Relaxed structures: YPdZn

In YPdZn, one Y atom in 9 was replaced by Sc or Hf. All runs used one cell of 27 atoms, in which the atoms and the lattice relaxed.

YPdZn (P31m), relaxed in optPBE-vdW (VASP):
{"group": "P31m", "cell": {"a": 7.353, "c": 3.852}, "sites": [["Pd", "1a", 0, 0, 0.9995], ["Pd", "2b", "1/3", "2/3", 0.5004], ["Y", "3c", 0, 0.4032, 0.0002], ["Zn", "3c", 0, 0.7462, 0.4997]]}

Sc substituting for Y in YPdZn (P31m), 1 in 9, relaxed in r2SCAN (our DFT code):
27
Lattice="-3.6272 -6.2649 3.8098 7.2586 0 3.8138 -3.6272 6.2649 3.8098" pbc="T T T"
Zn 0.896 -1.526 1.912
Zn -1.771 0 1.911
Zn 0.896 1.526 1.912
Y -1.477 -2.555 3.834
Y 2.931 0 3.807
Y -1.477 2.555 3.834
Pd -0.022 0 3.884
Pd -0.01 -4.249 5.653
Pd 3.646 -2.084 5.72
Zn 0.93 -1.614 5.721
Zn 0.93 1.614 5.721
Pd 3.646 2.084 5.72
Pd -0.01 4.249 5.653
Pd -3.65 -2.056 5.779
Zn -1.881 0 5.776
Pd -3.65 2.056 5.779
Y 2.169 -3.739 7.617
Y -1.451 -2.546 7.605
Pd -7.209 0 7.579
Sc -4.372 0 7.617
Pd 0.034 0 7.587
Y 2.949 0 7.636
Y -1.451 2.546 7.605
Y 2.169 3.739 7.617
Zn 0.931 -1.562 9.513
Zn -1.823 0 9.466
Zn 0.931 1.562 9.513

Sc substituting for Y in YPdZn (P31m), 1 in 9, relaxed in PBEsol (our DFT code):
27
Lattice="-3.5964 -6.2101 3.7725 7.1952 0 3.7748 -3.5964 6.2101 3.7725" pbc="T T T"
Zn 0.896 -1.53 1.892
Zn -1.776 0 1.888
Zn 0.896 1.53 1.892
Y -1.468 -2.524 3.797
Pd -0.022 0 3.834
Y 2.906 0 3.764
Y -1.468 2.524 3.797
Pd -0.009 -4.202 5.596
Pd -0.009 4.202 5.596
Pd 3.611 -2.066 5.662
Pd -3.619 -2.044 5.725
Zn 0.924 -1.602 5.659
Zn -1.868 0 5.717
Zn 0.924 1.602 5.659
Pd -3.619 2.044 5.725
Pd 3.611 2.066 5.662
Y 2.149 -3.706 7.541
Y -1.436 -2.52 7.531
Pd -7.154 0 7.513
Sc -4.331 0 7.543
Pd 0.032 0 7.514
Y -1.436 2.52 7.531
Y 2.149 3.706 7.541
Y 2.92 0 7.563
Zn 0.925 -1.556 9.424
Zn -1.815 0 9.376
Zn 0.925 1.556 9.424

Sc substituting for Y in YPdZn (P31m), 1 in 9, relaxed in optPBE-vdW (VASP):
27
Lattice="-3.6701 -6.3377 3.8275 7.3418 0 3.829 -3.6701 6.3377 3.8275" pbc="T T T"
Y -1.492 -2.564 3.846
Y 2.952 0 3.812
Y -1.492 2.564 3.846
Pd -0.02 0 3.867
Zn -2.742 -4.745 5.74
Pd -0.009 -4.281 5.679
Pd 3.68 -2.107 5.743
Zn 0.945 -1.64 5.739
Zn 5.498 0 5.736
Zn 0.945 1.64 5.739
Pd 3.68 2.107 5.743
Pd -0.009 4.281 5.679
Zn -2.742 4.745 5.74
Pd -3.689 -2.082 5.807
Zn -1.913 0 5.796
Pd -3.689 2.082 5.807
Y -1.461 -2.563 7.643
Pd -7.294 0 7.633
Pd 0.029 0 7.637
Y -1.461 2.563 7.643
Y 2.195 -3.787 7.651
Sc -4.423 0 7.656
Y 2.967 0 7.674
Y 2.195 3.787 7.651
Zn -1.875 0 9.524
Zn 0.954 -1.606 9.571
Zn 0.954 1.606 9.571

Sc substituting for Y in YPdZn (P31m), 1 in 9, relaxed in HSE06 (our DFT code):
27
Lattice="-3.6511 -6.3058 3.8222 7.3065 0 3.8264 -3.6511 6.3058 3.8222" pbc="T T T"
Zn 0.905 -1.543 1.916
Zn -1.791 0 1.916
Zn 0.905 1.543 1.916
Y -1.484 -2.574 3.844
Y 2.949 0 3.816
Y -1.484 2.574 3.844
Pd -0.024 0 3.892
Pd -0.01 -4.275 5.669
Pd 3.669 -2.095 5.739
Zn 0.936 -1.621 5.74
Zn 0.936 1.621 5.74
Pd 3.669 2.095 5.739
Pd -0.01 4.275 5.669
Pd -3.671 -2.07 5.799
Zn -1.889 0 5.797
Pd -3.671 2.07 5.799
Y 2.183 -3.76 7.642
Y -1.458 -2.564 7.63
Pd -7.262 0 7.605
Sc -4.405 0 7.643
Pd 0.037 0 7.619
Y -1.458 2.564 7.63
Y 2.183 3.76 7.642
Y 2.964 0 7.663
Zn 0.939 -1.577 9.548
Zn -1.837 0 9.497
Zn 0.939 1.577 9.548

Hf substituting for Y in YPdZn (P31m), 1 in 9, relaxed in r2SCAN (our DFT code):
27
Lattice="-3.6204 -6.2666 3.798 7.2555 0 3.8121 -3.6204 6.2666 3.798" pbc="T T T"
Zn 0.89 -1.525 1.903
Zn -1.757 0 1.895
Zn 0.89 1.525 1.903
Y -1.482 -2.548 3.831
Y 2.948 0 3.781
Y -1.482 2.548 3.831
Pd -0.026 0 3.881
Pd -0.011 -4.267 5.593
Pd -0.011 4.267 5.593
Pd 3.648 -2.078 5.713
Zn 0.934 -1.605 5.71
Zn 0.934 1.605 5.71
Pd 3.648 2.078 5.713
Pd -3.649 -2.038 5.808
Zn -1.868 0 5.801
Pd -3.649 2.038 5.808
Y 2.171 -3.738 7.597
Y -1.428 -2.564 7.581
Hf -4.385 0 7.591
Pd 0.061 0 7.586
Y 2.96 0 7.642
Y -1.428 2.564 7.581
Y 2.171 3.738 7.597
Zn -1.813 0 9.422
Zn 0.942 -1.575 9.497
Zn 0.942 1.575 9.497
Pd 0.064 0 11.354

Hf substituting for Y in YPdZn (P31m), 1 in 9, relaxed in PBEsol (our DFT code):
27
Lattice="-3.5921 -6.2134 3.7609 7.194 0 3.7704 -3.5921 6.2134 3.7609" pbc="T T T"
Zn 0.889 -1.532 1.885
Zn -1.765 0 1.873
Zn 0.889 1.532 1.885
Y 2.921 0 3.738
Y -1.476 -2.516 3.793
Pd -0.026 0 3.831
Y -1.476 2.516 3.793
Pd -0.01 -4.219 5.54
Pd -0.01 4.219 5.54
Zn 0.928 -1.598 5.646
Zn 0.928 1.598 5.646
Pd 3.614 -2.061 5.651
Zn -1.86 0 5.736
Pd 3.614 2.061 5.651
Pd -3.621 -2.03 5.75
Pd -3.621 2.03 5.75
Y 2.15 -3.707 7.52
Y -1.416 -2.536 7.506
Pd -7.138 0 7.478
Hf -4.345 0 7.518
Pd 0.056 0 7.508
Y -1.416 2.536 7.506
Y 2.15 3.707 7.52
Y 2.93 0 7.564
Zn -1.807 0 9.334
Zn 0.932 -1.57 9.404
Zn 0.932 1.57 9.404

Hf substituting for Y in YPdZn (P31m), 1 in 9, relaxed in optPBE-vdW (VASP):
27
Lattice="-3.6656 -6.3374 3.8137 7.3416 0 3.8237 -3.6656 6.3374 3.8137" pbc="T T T"
Y -1.501 -2.559 3.84
Y 2.965 0 3.786
Y -1.501 2.559 3.84
Pd -0.022 0 3.861
Pd -0.008 -4.307 5.614
Pd -0.008 4.307 5.614
Zn -2.746 -4.737 5.724
Pd 3.684 -2.102 5.73
Zn 0.95 -1.64 5.72
Zn 5.507 0 5.716
Zn 0.95 1.64 5.72
Pd 3.684 2.102 5.73
Zn -2.746 4.737 5.724
Pd -3.693 -2.058 5.833
Zn -1.903 0 5.805
Pd -3.693 2.058 5.833
Y 2.197 -3.784 7.629
Y -1.438 -2.577 7.613
Pd -7.266 0 7.604
Hf -4.444 0 7.627
Pd 0.055 0 7.62
Y -1.438 2.577 7.613
Y 2.197 3.784 7.629
Y 2.976 0 7.67
Zn 0.956 -1.615 9.545
Zn -1.852 0 9.483
Zn 0.956 1.615 9.545

Hf substituting for Y in YPdZn (P31m), 1 in 9, relaxed in HSE06 (our DFT code):
27
Lattice="-3.6424 -6.31 3.8038 7.3071 0 3.8251 -3.6424 6.31 3.8038" pbc="T T T"
Zn 0.9 -1.545 1.897
Zn -1.78 0 1.89
Zn 0.9 1.545 1.897
Y -1.486 -2.569 3.835
Y 2.966 0 3.78
Y -1.486 2.569 3.835
Pd -0.028 0 3.873
Pd -0.007 -4.291 5.601
Pd -0.007 4.291 5.601
Pd 3.674 -2.086 5.728
Zn 0.941 -1.602 5.725
Zn 0.941 1.602 5.725
Pd 3.674 2.086 5.728
Pd -3.663 -2.052 5.821
Zn -1.866 0 5.819
Pd -3.663 2.052 5.821
Y 2.191 -3.759 7.613
Y -1.43 -2.587 7.599
Hf -4.416 0 7.605
Pd 0.071 0 7.626
Y -1.43 2.587 7.599
Y 2.191 3.759 7.613
Y 2.981 0 7.672
Zn -1.828 0 9.444
Zn 0.959 -1.599 9.527
Zn 0.959 1.599 9.527
Pd 0.063 0 11.375
